Triclinic Cs4In4As3P from first principles

This crystal was built from KInP (C2/m) by replacing 75% of the P by As in an ordered pattern, then replacing K by Cs.

The geometry is from HSE06 (our DFT code, 420 eV cutoff). Single-point runs followed with r2SCAN+SOC (our DFT code). Values from r2SCAN (our DFT code) follow a separate relaxation.

Computing times, on virtual CPUs of a shared AMD EPYC server
Method | k-points | One run
HSE06 (our DFT code) | 5×4×3 | 1.7 min on 6 CPUs
HSE06 (VASP) | 3×2×2 | not given
r2SCAN (our DFT code) | 5×4×3 | 3.9 min on 1 CPU
MS1 (VASP) | 5×4×3 | not given
r2SCAN+SOC (our DFT code) | 5×4×3 | 4.4 min on 4 CPUs
RS-DDH (VASP) | 3×2×2 | not given
One run is the wall time to compute the 12-atom cell from scratch, at fixed geometry with those k-points, plus any analysis of its bands, orbitals and charges, which differs between methods. One run of RS-DDH (VASP) leaves out the run for its permittivity. Semilocal runs correct the energies, forces and stresses of HSE06 (VASP) for a coarse k-mesh, and a single run's time leaves them out.

The formation energy's elemental references include orthorhombic P.

data_Cs4In4As3P
_symmetry_space_group_name_H-M 'P1'
_symmetry_Int_Tables_number 1
_cell_length_a 6.165
_cell_length_b 8.768
_cell_length_c 9.54
_cell_angle_alpha 116.26
_cell_angle_beta 91.48
_cell_angle_gamma 110.08
loop_
_atom_site_label
_atom_site_fract_x
_atom_site_fract_y
_atom_site_fract_z
As1 0.8754 0.5054 0.1981
As2 0.3734 0.0058 0.1964
P1 0.1262 0.4984 0.8101
As3 0.6258 0.9932 0.7994
Cs1 0.0121 0.7707 0.6668
Cs2 0.5123 0.2813 0.6682
Cs3 0.9877 0.2245 0.3358
Cs4 0.4904 0.7261 0.3351
In1 0.5409 0.7855 0.956
In2 0.0494 0.2935 0.9566
In3 0.4531 0.2093 0.0389
In4 0.9533 0.7064 0.0386

Method | Band gap (eV) | Formation energy (eV/atom) | Volume per atom (Å³) | Harmonic-mean electron mass (m_e)
HSE06 | 0.94 | −0.486 | 35.38 | 0.277
r2SCAN | 0.75 | −0.572 | 35.34 | n/a
r2SCAN+SOC | 0.72 | n/a | n/a | n/a

In HSE06 the gap is indirect. Local-orbital LDA in the program CP2K disagrees on the band gap, giving 0.36 eV. LDA in the program VASP disagrees on the band gap, giving 0.38 eV.